Relaxed structures: Pt2PdSe6

Shear strain was applied to Pt2PdSe6 between [11-20] and [1-100]. The strain is the decrease of the right angle between them, in hundredths of a radian. Indices refer to the conventional cell of the ordered crystal (P-31m). On the hexagonal axes of the simpler crystal in which Pd and Pt aren't told apart, [11-20] is of the type <10-10> and [1-100] is of the type <11-20>. Only the atoms relaxed in the strained cells.

Pt2PdSe6 (P-31m), relaxed in r2SCAN+D3(BJ) (our DFT code):
{"group": "P-31m", "cell": {"a": 6.487, "c": 5.023}, "sites": [["Pd", "1a", 0, 0, 0], ["Pt", "2c", "1/3", "2/3", 0], ["Se", "6k", 0, 0.3358, 0.2567]]}

Pt2PdSe6 (P-31m), relaxed in rVV10 (our DFT code):
{"group": "P-31m", "cell": {"a": 6.64, "c": 5.069}, "sites": [["Pd", "1a", 0, 0, 0], ["Pt", "2c", "1/3", "2/3", 0], ["Se", "6k", 0, 0.3361, 0.2597]]}

Pt2PdSe6 (P-31m), relaxed in BEEF-vdW (VASP):
{"group": "P-31m", "cell": {"a": 6.596, "c": 5.257}, "sites": [["Pd", "1a", 0, 0, 0], ["Pt", "2c", "1/3", "2/3", 0], ["Se", "6k", 0, 0.3361, 0.2492]]}

Pt2PdSe6 (P-31m), relaxed in r2SCAN+D3(BJ)-ATM (our DFT code):
{"group": "P-31m", "cell": {"a": 6.488, "c": 5.09}, "sites": [["Pd", "1a", 0, 0, 0], ["Pt", "2c", "1/3", "2/3", 0], ["Se", "6k", 0, 0.3357, 0.2538]]}

Pt2PdSe6 (P-31m), relaxed in HSE06+D3(BJ) (our DFT code):
{"group": "P-31m", "cell": {"a": 6.443, "c": 4.728}, "sites": [["Pd", "1a", 0, 0, 0], ["Pt", "2c", "1/3", "2/3", 0], ["Se", "6k", 0, 0.3353, 0.2673]]}

Pt2PdSe6 (P-31m), relaxed in rev-vdW-DF2 (CP2K):
{"group": "P-31m", "cell": {"a": 6.57, "c": 5.009}, "sites": [["Pd", "1a", 0, 0, 0], ["Pt", "2c", "1/3", "2/3", 0], ["Se", "6k", 0, 0.3361, 0.2616]]}

Pt2PdSe6 (P-31m), +0.75% shear strain between [11-20] and [1-100], relaxed in r2SCAN+D3(BJ) (our DFT code):
{"group": "P-1", "cell": {"a": 5.022, "b": 6.465, "c": 6.487, "alpha": 119.68, "beta": 90.0, "gamma": 90.0}, "sites": [["Pd", "1a", 0, 0, 0], ["Pt", "2i", 0, 0.6667, 0.3332], ["Se", "2i", 0.2567, 0.6636, 0.9995], ["Se", "2i", 0.2567, 0.999, 0.6637], ["Se", "2i", 0.2568, 0.3352, 0.3357]]}

Pt2PdSe6 (P-31m), +0.75% shear strain between [11-20] and [1-100], relaxed in rVV10 (our DFT code):
{"group": "P-1", "cell": {"a": 5.069, "b": 6.618, "c": 6.64, "alpha": 119.68, "beta": 90.0, "gamma": 90.0}, "sites": [["Pd", "1a", 0, 0, 0], ["Pt", "2i", 0, 0.3333, 0.6668], ["Se", "2i", 0.2597, 0.3355, 0.336], ["Se", "2i", 0.2597, 0.999, 0.6634], ["Se", "2i", 0.2597, 0.6632, 0.9995]]}

Pt2PdSe6 (P-31m), +0.75% shear strain between [11-20] and [1-100], relaxed in BEEF-vdW (VASP):
{"group": "P-1", "cell": {"a": 5.257, "b": 6.575, "c": 6.597, "alpha": 119.68, "beta": 90.0, "gamma": 90.0}, "sites": [["Pd", "1a", 0, 0, 0], ["Pt", "2i", 0, 0.3333, 0.6668], ["Se", "2i", 0.2492, 0.6632, 0.9995], ["Se", "2i", 0.2492, 0.999, 0.6634], ["Se", "2i", 0.2492, 0.3355, 0.336]]}

Pt2PdSe6 (P-31m), +0.75% shear strain between [11-20] and [1-100], relaxed in r2SCAN+D3(BJ)-ATM (our DFT code):
{"group": "P-1", "cell": {"a": 5.09, "b": 6.467, "c": 6.488, "alpha": 119.68, "beta": 90.0, "gamma": 90.0}, "sites": [["Pd", "1a", 0, 0, 0], ["Pt", "2i", 0, 0.3333, 0.6668], ["Se", "2i", 0.2538, 0.6637, 0.9995], ["Se", "2i", 0.2538, 0.999, 0.6639], ["Se", "2i", 0.2539, 0.335, 0.3355]]}

Pt2PdSe6 (P-31m), +0.75% shear strain between [11-20] and [1-100], relaxed in HSE06+D3(BJ) (our DFT code):
{"group": "P-1", "cell": {"a": 4.726, "b": 6.422, "c": 6.443, "alpha": 119.68, "beta": 90.0, "gamma": 90.0}, "sites": [["Pd", "1a", 0, 0, 0], ["Pt", "2i", 0, 0.3333, 0.6668], ["Se", "2i", 0.2673, 0.6642, 0.9995], ["Se", "2i", 0.2673, 0.9991, 0.6642], ["Se", "2i", 0.2673, 0.3347, 0.3352]]}

Pt2PdSe6 (P-31m), +0.75% shear strain between [11-20] and [1-100], relaxed in rev-vdW-DF2 (CP2K):
{"group": "P-1", "cell": {"a": 5.008, "b": 6.549, "c": 6.57, "alpha": 119.68, "beta": 90.0, "gamma": 90.0}, "sites": [["Pd", "1a", 0, 0, 0], ["Pt", "2i", 0, 0.3333, 0.6668], ["Se", "2i", 0.2615, 0.3354, 0.3359], ["Se", "2i", 0.2616, 0.999, 0.6634], ["Se", "2i", 0.2617, 0.6631, 0.9995]]}

Pt2PdSe6 (P-31m), +1.5% shear strain between [11-20] and [1-100], relaxed in r2SCAN+D3(BJ) (our DFT code):
{"group": "P-1", "cell": {"a": 5.022, "b": 6.444, "c": 6.487, "alpha": 119.35, "beta": 90.0, "gamma": 90.0}, "sites": [["Pd", "1a", 0, 0, 0], ["Pt", "2i", 0, 0.3333, 0.6669], ["Se", "2i", 0.2567, 0.663, 0.999], ["Se", "2i", 0.2567, 0.9981, 0.6633], ["Se", "2i", 0.2568, 0.3346, 0.3356]]}

Pt2PdSe6 (P-31m), +1.5% shear strain between [11-20] and [1-100], relaxed in rVV10 (our DFT code):
{"group": "P-1", "cell": {"a": 5.069, "b": 6.597, "c": 6.64, "alpha": 119.35, "beta": 90.0, "gamma": 90.0}, "sites": [["Pd", "1a", 0, 0, 0], ["Pt", "2i", 0, 0.3333, 0.6669], ["Se", "2i", 0.2597, 0.3349, 0.3359], ["Se", "2i", 0.2597, 0.9981, 0.6629], ["Se", "2i", 0.2598, 0.6626, 0.999]]}

Pt2PdSe6 (P-31m), +1.5% shear strain between [11-20] and [1-100], relaxed in BEEF-vdW (VASP):
{"group": "P-1", "cell": {"a": 5.257, "b": 6.554, "c": 6.597, "alpha": 119.35, "beta": 90.0, "gamma": 90.0}, "sites": [["Pd", "1a", 0, 0, 0], ["Pt", "2i", 0, 0.3333, 0.6669], ["Se", "2i", 0.2492, 0.6626, 0.999], ["Se", "2i", 0.2492, 0.9981, 0.6629], ["Se", "2i", 0.2492, 0.3349, 0.3358]]}

Pt2PdSe6 (P-31m), +1.5% shear strain between [11-20] and [1-100], relaxed in r2SCAN+D3(BJ)-ATM (our DFT code):
{"group": "P-1", "cell": {"a": 5.09, "b": 6.446, "c": 6.488, "alpha": 119.35, "beta": 90.0, "gamma": 90.0}, "sites": [["Pd", "1a", 0, 0, 0], ["Pt", "2i", 0, 0.3333, 0.6669], ["Se", "2i", 0.2538, 0.6631, 0.999], ["Se", "2i", 0.2538, 0.9981, 0.6634], ["Se", "2i", 0.2539, 0.3344, 0.3354]]}

Pt2PdSe6 (P-31m), +1.5% shear strain between [11-20] and [1-100], relaxed in HSE06+D3(BJ) (our DFT code):
{"group": "P-1", "cell": {"a": 4.726, "b": 6.401, "c": 6.443, "alpha": 119.35, "beta": 90.0, "gamma": 90.0}, "sites": [["Pd", "1a", 0, 0, 0], ["Pt", "2i", 0, 0.3333, 0.667], ["Se", "2i", 0.2673, 0.6636, 0.999], ["Se", "2i", 0.2673, 0.9981, 0.6637], ["Se", "2i", 0.2673, 0.3342, 0.3351]]}

Pt2PdSe6 (P-31m), +1.5% shear strain between [11-20] and [1-100], relaxed in rev-vdW-DF2 (CP2K):
{"group": "P-1", "cell": {"a": 5.008, "b": 6.528, "c": 6.571, "alpha": 119.35, "beta": 90.0, "gamma": 90.0}, "sites": [["Pd", "1a", 0, 0, 0], ["Pt", "2i", 0, 0.3333, 0.667], ["Se", "2i", 0.2614, 0.3347, 0.3357], ["Se", "2i", 0.2616, 0.998, 0.6628], ["Se", "2i", 0.2618, 0.6624, 0.999]]}

Pt2PdSe6 (P-31m), +2.25% shear strain between [11-20] and [1-100], relaxed in r2SCAN+D3(BJ) (our DFT code):
{"group": "P-1", "cell": {"a": 5.022, "b": 6.423, "c": 6.487, "alpha": 119.03, "beta": 90.0, "gamma": 90.0}, "sites": [["Pd", "1a", 0, 0, 0], ["Pt", "2i", 0, 0.3333, 0.6671], ["Se", "2i", 0.2566, 0.6624, 0.9986], ["Se", "2i", 0.2568, 0.9971, 0.6628], ["Se", "2i", 0.2569, 0.334, 0.3355]]}

Pt2PdSe6 (P-31m), +2.25% shear strain between [11-20] and [1-100], relaxed in rVV10 (our DFT code):
{"group": "P-1", "cell": {"a": 5.069, "b": 6.575, "c": 6.64, "alpha": 119.03, "beta": 90.0, "gamma": 90.0}, "sites": [["Pd", "1a", 0, 0, 0], ["Pt", "2i", 0, 0.3333, 0.6671], ["Se", "2i", 0.2597, 0.3343, 0.3357], ["Se", "2i", 0.2598, 0.9971, 0.6624], ["Se", "2i", 0.2598, 0.6619, 0.9986]]}

Pt2PdSe6 (P-31m), +2.25% shear strain between [11-20] and [1-100], relaxed in BEEF-vdW (VASP):
{"group": "P-1", "cell": {"a": 5.257, "b": 6.532, "c": 6.597, "alpha": 119.03, "beta": 90.0, "gamma": 90.0}, "sites": [["Pd", "1a", 0, 0, 0], ["Pt", "2i", 0, 0.3333, 0.667], ["Se", "2i", 0.2492, 0.6619, 0.9986], ["Se", "2i", 0.2492, 0.9971, 0.6624], ["Se", "2i", 0.2493, 0.3342, 0.3357]]}

Pt2PdSe6 (P-31m), +2.25% shear strain between [11-20] and [1-100], relaxed in r2SCAN+D3(BJ)-ATM (our DFT code):
{"group": "P-1", "cell": {"a": 5.09, "b": 6.425, "c": 6.489, "alpha": 119.03, "beta": 90.0, "gamma": 90.0}, "sites": [["Pd", "1a", 0, 0, 0], ["Pt", "2i", 0, 0.3333, 0.667], ["Se", "2i", 0.2538, 0.6625, 0.9986], ["Se", "2i", 0.2538, 0.9971, 0.6629], ["Se", "2i", 0.2539, 0.3338, 0.3353]]}

Pt2PdSe6 (P-31m), +2.25% shear strain between [11-20] and [1-100], relaxed in HSE06+D3(BJ) (our DFT code):
{"group": "P-1", "cell": {"a": 4.726, "b": 6.38, "c": 6.443, "alpha": 119.03, "beta": 90.0, "gamma": 90.0}, "sites": [["Pd", "1a", 0, 0, 0], ["Pt", "2i", 0, 0.3333, 0.6671], ["Se", "2i", 0.2673, 0.663, 0.9985], ["Se", "2i", 0.2673, 0.9971, 0.6632], ["Se", "2i", 0.2674, 0.3336, 0.335]]}

Pt2PdSe6 (P-31m), +2.25% shear strain between [11-20] and [1-100], relaxed in rev-vdW-DF2 (CP2K):
{"group": "P-1", "cell": {"a": 5.008, "b": 6.506, "c": 6.571, "alpha": 119.03, "beta": 90.0, "gamma": 90.0}, "sites": [["Pd", "1a", 0, 0, 0], ["Pt", "2i", 0, 0.6667, 0.3329], ["Se", "2i", 0.2614, 0.3339, 0.3355], ["Se", "2i", 0.2617, 0.997, 0.6623], ["Se", "2i", 0.2619, 0.6617, 0.9985]]}
